LiTaRuGe (F-43m)

This crystal was derived from LiTaRuSi (F-43m) by replacing Si by Ge.

How was it computed?
We optimised the atoms and lattice with plane-wave r2SCAN in VASP, keeping the symmetry. We then ran the hybrid HSE06 (VASP) on the result.

Computing times, on virtual CPUs of a shared Intel Xeon server
Method | k-points | One run
r2SCAN (VASP) | 9×9×9 | not given
MS2 (GPAW) | 9×9×9 | 66 s on 2 CPUs
Hartree-Fock (VASP) | 5×5×5 | not given
HSE06 (VASP) | 5×5×5 | not given
RPA@r2SCAN (VASP) | n/a | not given
PBEsol+DMFT (w2dynamics) | 18×18×18 | not given
One run is the wall time to compute the 4-atom cell from scratch, at fixed geometry with those k-points, plus any analysis of its bands, orbitals and charges, which differs between methods. The RPA's time for a cell covers about twenty starts of its program, on the primitive cell and several k-meshes, which count as one run. DMFT's k-points and times are for primitive cells, which can have fewer atoms, and one run covers its bands and all the iterations of its loop.

A mobility here is the drift mobility that phonons alone allow, with no impurities, defects or alloy disorder; a Hall mobility can be 0.6 to 2 times that. It is from the Boltzmann equation at the r2SCAN geometry, with bands fitted to a separate HSE06 run and spin–orbit coupling added. The phonons and couplings are PBEsol's, as the program for them takes no meta-GGA. The phonons are adjusted to match the speeds of sound and zone-centre vibrations of r2SCAN (VASP), and PBEsol's permittivity is lowered by a rule tuned to measured ones. In tests with r2SCAN the mobility was 0.7 to 1.2 times the highest measured one for the purest crystals (Si, Ge, GaAs and InP). Across 33 crystals this ratio was typically 1.3, as it was with PBEsol, and between 0.8 and 5 in four cases out of five. A change of under about 10% can be numerical.

Where are the atoms?
data_LiTaRuGe
_symmetry_space_group_name_H-M 'F-43m'
_symmetry_Int_Tables_number 216
_cell_length_a 6.083
_cell_length_b 6.083
_cell_length_c 6.083
_cell_angle_alpha 90
_cell_angle_beta 90
_cell_angle_gamma 90
loop_
_atom_site_label
_atom_site_fract_x
_atom_site_fract_y
_atom_site_fract_z
Li1 0 0 0
Ge1 0.25 0.25 0.75
Ru1 0 0 0.5
Ta1 0.25 0.25 0.25

What is known of its stability?
At 0 K, r2SCAN finds no imaginary vibration at the zone centre. The RPA's numerical error is about 5 meV per atom in a crystal with a clear gap and 15 in one without, or at times three times that, so it doesn't resolve smaller differences. In RPA@r2SCAN (VASP), at the r2SCAN geometry, this crystal's formation energy from the elements is −0.428 eV/atom.

What does the calculation predict?
Band gap (eV): r2SCAN gives 0.90, HSE06 gives 1.29
Formation energy (eV/atom): r2SCAN gives −0.458
Volume per atom (Å³): r2SCAN gives 14.07
Electron mobility at 300 K (mean over directions), in cm²/(V s): r2SCAN gives 344

In r2SCAN the gap is indirect; the valence edge is mainly Ru d and Ta d; the conduction edge is mainly Ta d. Hartree-Fock typically makes a semiconductor's gap 5.9 eV too wide. Hartree-Fock in the program VASP disagrees on the band gap, giving 6.47 eV. Dynamical mean-field theory (PBEsol+DMFT in w2dynamics; U = 4.7 eV and J = 0.62 eV on Ru d) describes the paramagnet at 600 K. Such results depend on U and J, and a gap is typically 0.6 eV off. The paramagnet is an insulator, whose states are 38% Ru d just below the gap and 11% just above. It has a gap of about 0.7 eV and no large unscreened d moment.